CsHN2MoO9 (P21/c)

This crystal was modelled from CsHP2MoO9 (P21/c) by replacing P by N.

Structure relaxed by r2SCAN in our DFT code. Also run on that structure: the hybrid DD-r2SCANH+SOC (our DFT code).

Computing times, on virtual CPUs of a shared AMD EPYC server
Method | k-points | One run
r2SCAN (our DFT code) | 4×2×2 | 71 s on 4 CPUs
mBEEF (VASP) | 4×2×2 | not given
DD-r2SCANH+SOC (our DFT code) | 2×1×1 | 3.2 min on 12 CPUs
One run is the wall time to compute the 56-atom cell from scratch, at fixed geometry with those k-points, plus any analysis of its bands, orbitals and charges, which differs between methods. One run of DD-r2SCANH+SOC (our DFT code) leaves out the run for its permittivity.

An atom moved by 1.7 Å as the cell relaxed, so its bonds may not be those that it was built with. The cell's proportions changed by 41% as it relaxed. DD-r2SCANH is a dielectric-dependent global hybrid on r2SCAN, whose share of exact exchange is 1/ε∞. By the cell's electronic permittivity in PBEsol, 1/ε∞ is 40.2%.

The crystal is monoclinic, P21/c (No. 14), with a = 5.801 Å, b = 14.243 Å, c = 11.870 Å, β = 113.5°. Its sites are H 4e (0.237, 0.2940, 0.2779); O 4e (0.439, 0.6774, 0.0135), 4e (0.370, 0.1468, 0.2916), 4e (0.310, 0.2820, 0.3678), 4e (0.035, 0.1046, 0.4586), 4e (0.353, 0.4410, 0.1197), 4e (0.152, 0.3096, 0.1222), 4e (0.066, 0.9588, 0.2668), 4e (0.274, 0.7979, 0.2127), 4e (0.325, 0.9715, 0.1112); N 4e (0.423, 0.1954, 0.3824), 4e (0.169, 0.3786, 0.0635); Mo 4e (0.684, 0.4166, 0.2605); Cs 4e (0.741, 0.1224, 0.1364).

Method | Band gap (eV) | Formation energy (eV/atom) | Volume per atom (Å³) | Bulk modulus (GPa)
r2SCAN | 3.94 | −1.061 | 16.06 | 9
DD-r2SCANH+SOC | 7.75 | n/a | n/a | n/a

In r2SCAN the gap is nearly direct; the valence edge is mainly O p; the conduction edge is mainly O p and N p. The machine-learned potential PET-OMat-S disagrees on the volume per atom, giving 18.20 Å³. PBEsol in the program VASP has no result, as its relaxation didn't settle in 14 steps. The hybrid HSE06 in our DFT code has no result, as its relaxation didn't settle in 28 steps.

At 0 K, PBEsol in our DFT code finds almost no stiffness against one strain.